Relaxed structures: BaZrO3

Biaxial strain was applied to BaZrO3 in the (111) plane. Positive strain is tensile. The atoms and the rest of the lattice relaxed, so that the only stress is the imposed one.

BaZrO3 (Pm-3m), relaxed in PBE (VASP):
{"group": "Pm-3m", "cell": {"a": 4.228}, "sites": [["Ba", "1b", 0.5, 0.5, 0.5], ["O", "3d", 0, 0, 0.5], ["Zr", "1a", 0, 0, 0]]}

BaZrO3 (Pm-3m), relaxed in optB88-vdW (CP2K):
{"group": "Pm-3m", "cell": {"a": 4.238}, "sites": [["Ba", "1b", 0.5, 0.5, 0.5], ["O", "3d", 0, 0, 0.5], ["Zr", "1a", 0, 0, 0]]}

BaZrO3 (Pm-3m), -2% biaxial strain in the (111) plane, relaxed in PBE (VASP):
{"group": "R-3m", "cell": {"a": 5.86, "c": 7.435}, "sites": [["Ba", "3a", 0, 0, 0], ["O", "9e", 0, 0.5, 0], ["Zr", "3b", 0, 0, 0.5]]}

BaZrO3 (Pm-3m), -2% biaxial strain in the (111) plane, relaxed in PBEsol (GPAW):
{"group": "R-3m", "cell": {"a": 5.794, "c": 7.354}, "sites": [["Ba", "3a", 0, 0, 0], ["O", "9e", 0, 0.5, 0], ["Zr", "3b", 0, 0, 0.5]]}

BaZrO3 (Pm-3m), -2% biaxial strain in the (111) plane, relaxed in optB88-vdW (CP2K):
{"group": "R-3m", "cell": {"a": 5.874, "c": 7.448}, "sites": [["Ba", "3a", 0, 0, 0], ["O", "9e", 0, 0.5, 0], ["Zr", "3b", 0, 0, 0.5]]}

BaZrO3 (Pm-3m), -1% biaxial strain in the (111) plane, relaxed in PBE (VASP):
{"group": "R-3m", "cell": {"a": 5.92, "c": 7.378}, "sites": [["Ba", "3a", 0, 0, 0], ["O", "9e", 0, 0.5, 0], ["Zr", "3b", 0, 0, 0.5]]}

BaZrO3 (Pm-3m), -1% biaxial strain in the (111) plane, relaxed in PBEsol (GPAW):
{"group": "R-3m", "cell": {"a": 5.853, "c": 7.296}, "sites": [["Ba", "3a", 0, 0, 0], ["O", "9e", 0, 0.5, 0], ["Zr", "3b", 0, 0, 0.5]]}

BaZrO3 (Pm-3m), -1% biaxial strain in the (111) plane, relaxed in optB88-vdW (CP2K):
{"group": "R-3m", "cell": {"a": 5.933, "c": 7.392}, "sites": [["Ba", "3a", 0, 0, 0], ["O", "9e", 0, 0.5, 0], ["Zr", "3b", 0, 0, 0.5]]}

BaZrO3 (Pm-3m), +1% biaxial strain in the (111) plane, relaxed in PBE (VASP):
{"group": "R-3m", "cell": {"a": 6.039, "c": 7.272}, "sites": [["Ba", "3b", 0, 0, 0.5], ["O", "9d", 0, 0.5, 0.5], ["Zr", "3a", 0, 0, 0]]}

BaZrO3 (Pm-3m), +1% biaxial strain in the (111) plane, relaxed in PBEsol (GPAW):
{"group": "R-3m", "cell": {"a": 5.971, "c": 7.189}, "sites": [["Ba", "3b", 0, 0, 0.5], ["O", "9d", 0, 0.5, 0.5], ["Zr", "3a", 0, 0, 0]]}

BaZrO3 (Pm-3m), +1% biaxial strain in the (111) plane, relaxed in optB88-vdW (CP2K):
{"group": "R-3m", "cell": {"a": 6.053, "c": 7.291}, "sites": [["Ba", "3b", 0, 0, 0.5], ["O", "9d", 0, 0.5, 0.5], ["Zr", "3a", 0, 0, 0]]}

BaZrO3 (Pm-3m), +2% biaxial strain in the (111) plane, relaxed in PBE (VASP):
{"group": "R-3m", "cell": {"a": 6.099, "c": 7.224}, "sites": [["Ba", "3b", 0, 0, 0.5], ["O", "9d", 0, 0.5, 0.5], ["Zr", "3a", 0, 0, 0]]}

BaZrO3 (Pm-3m), +2% biaxial strain in the (111) plane, relaxed in PBEsol (GPAW):
{"group": "R-3m", "cell": {"a": 6.031, "c": 7.139}, "sites": [["Ba", "3b", 0, 0, 0.5], ["O", "9d", 0, 0.5, 0.5], ["Zr", "3a", 0, 0, 0]]}

BaZrO3 (Pm-3m), +2% biaxial strain in the (111) plane, relaxed in optB88-vdW (CP2K):
{"group": "R-3m", "cell": {"a": 6.113, "c": 7.245}, "sites": [["Ba", "3b", 0, 0, 0.5], ["O", "9d", 0, 0.5, 0.5], ["Zr", "3a", 0, 0, 0]]}

BaZrO3 (Pm-3m), +2% biaxial strain in the (111) plane, other dimensions held, relaxed in PBE (VASP):
{"group": "R-3m", "cell": {"a": 6.099, "c": 7.323}, "sites": [["Ba", "3b", 0, 0, 0.5], ["O", "9d", 0, 0.5, 0.5], ["Zr", "3a", 0, 0, 0]]}

BaZrO3 (Pm-3m), +2% biaxial strain in the (111) plane, other dimensions held, relaxed in PBEsol (GPAW):
{"group": "R-3m", "cell": {"a": 6.031, "c": 7.241}, "sites": [["Ba", "3b", 0, 0, 0.5], ["O", "9d", 0, 0.5, 0.5], ["Zr", "3a", 0, 0, 0]]}

BaZrO3 (Pm-3m), +2% biaxial strain in the (111) plane, other dimensions held, relaxed in optB88-vdW (CP2K):
{"group": "R-3m", "cell": {"a": 6.113, "c": 7.34}, "sites": [["Ba", "3a", 0, 0, 0], ["O", "9e", 0, 0.5, 0], ["Zr", "3b", 0, 0, 0.5]]}
